Relaxed structures: Cd4Se3S

In Cd4Se3S, one S atom in 4 was replaced by P or Te. All runs used one cell of 32 atoms, in which the atoms and the lattice relaxed.

P substituting for S in Cd4Se3S (P-43m), 1 in 4, relaxed in PBE (VASP):
{"group": "I-43m", "cell": {"a": 12.265}, "sites": [["Cd", "8c", 0.1189, 0.1189, 0.1189], ["Cd", "24g", 0.1214, 0.1214, 0.6233], ["P", "2a", 0, 0, 0], ["S", "6b", 0, 0, 0.5], ["Se", "24g", 0.0013, 0.2505, 0.2505]]}

Te substituting for S in Cd4Se3S (P-43m), 1 in 4, relaxed in PBE (VASP):
{"group": "I-43m", "cell": {"a": 12.35}, "sites": [["Cd", "8c", 0.1323, 0.1323, 0.1323], ["Cd", "24g", 0.1203, 0.1203, 0.6225], ["S", "6b", 0, 0, 0.5], ["Se", "24g", 0.0004, 0.2532, 0.7468], ["Te", "2a", 0, 0, 0]]}
